Crystal record: In2B3N4As (Imm2)

This crystal was derived from Al2B3N4As (Imm2; itself made from BN by substitution) by replacing Al by In.

We optimised the atoms and lattice with plane-wave r2SCAN+D3(BJ) in VASP, keeping the symmetry. We then ran the hybrid HSE06+D3(BJ) (VASP) on the result.

Computing times, on virtual CPUs of a shared Intel Xeon server
Method | k-points | One run
r2SCAN+D3(BJ) (VASP) | 12×12×12 | 3.6 min on 8 CPUs
TASK (VASP) | 12×12×12 | 33 min on 4 CPUs
HSE06+D3(BJ) (VASP) | 12×12×12 | 12 h on 16 CPUs
One run is the wall time to compute the 10-atom cell from scratch, at fixed geometry with those k-points, plus any analysis of its bands, orbitals and charges, which differs between methods. HSE06+D3(BJ) (VASP) takes its exact exchange from every second k-point along each axis.

HSE06+D3(BJ) tends to make a metal's bands too wide and its moments too large, so a GGA is often nearer to measurement. The density of states is a broadened average over interpolated bands, and can be 20% or more from the value at the Fermi level itself.

The crystal is orthorhombic (Imm2). Its primitive cell in POSCAR format:
In2B3N4As
1.0
0 -2.6971 0
-2.9301 0 0
1.4651 -1.3485 -14.4991
B N In As
3 4 2 1
Direct
0.6232 0.3768 0.7537
0.7895 0.2105 0.421
0.3495 0.6505 0.3011
0.0971 0.4029 0.8059
0.6538 0.8462 0.6923
0.2629 0.2371 0.4743
0.8218 0.6782 0.3563
0.039 0.961 0.9221
0.2086 0.7914 0.5829
0.4048 0.0952 0.1904

Property | r2SCAN+D3(BJ) | HSE06+D3(BJ)
Formation energy (eV/atom) | −0.201 | n/a
Volume per atom (Å³) | 11.46 | n/a
Density of states at E_F (states/eV per atom) | 0.20 | 0.10

It has no band gap in r2SCAN+D3(BJ), and the states at the Fermi level are mainly N p. It has none in HSE06+D3(BJ) either.